Mg2La2Pt3 (R-3m)

Mg2La2Pt3 was modelled from Mg2Sc2Pt3 (R-3m) by replacing Sc by La.

Method
Structure relaxed by r2SCAN in the program VASP. Relaxed separately: PBEsol (VASP) and the machine-learned potential PET-OMat-S.

Computing times, on virtual CPUs of a shared Intel Xeon server
Method | k-points | One run
r2SCAN (VASP) | 10×10×10 | 5.3 min on 4 CPUs
PBEsol (VASP) | 10×10×10 | 3.8 min on 2 CPUs
OFR2 (VASP) | 10×10×10 | 10 min on 2 CPUs
PET-OMat-S | n/a | under 1 s on 1 CPU
One run is the wall time to compute the 7-atom cell from scratch, at fixed geometry with those k-points, plus any analysis of its bands, orbitals and charges, which differs between methods.

A machine-learned potential finds that this structure, once disturbed, distorts and gains at least 18 meV per atom. The density of states is a broadened average over interpolated bands, and can be 20% or more from the value at the Fermi level itself.

Structure
The crystal is trigonal (R-3m). Its primitive cell in JSON:
{"lattice_angstrom": [[-2.5152, 4.3565, 0.0], [2.5152, 4.3565, 0.0], [-2.5152, -1.4522, -7.292]], "species": ["Mg", "Mg", "La", "La", "Pt", "Pt", "Pt"], "fractional": [[0.1294, 0.7412, 0.6118], [0.8706, 0.2588, 0.3882], [0.3874, 0.2252, 0.8378], [0.6126, 0.7748, 0.1622], [0.0, 0.0, 0.0], [0.2476, 0.5048, 0.2572], [0.7524, 0.4952, 0.7428]]}

Stability
At 0 K, PET-OMat-S finds almost no stiffness against one strain.

Properties
Method | Formation energy (eV/atom) | Volume per atom (Å³) | Density of states at E_F (states/eV per atom)
r2SCAN | −0.929 | 22.83 | 0.52
PBEsol | −0.805 | 22.25 | 0.54
PET-OMat-S | −0.868 | 23.19 | n/a

It has no band gap in r2SCAN, and the states at the Fermi level are mainly Pt d, Pt p and La d.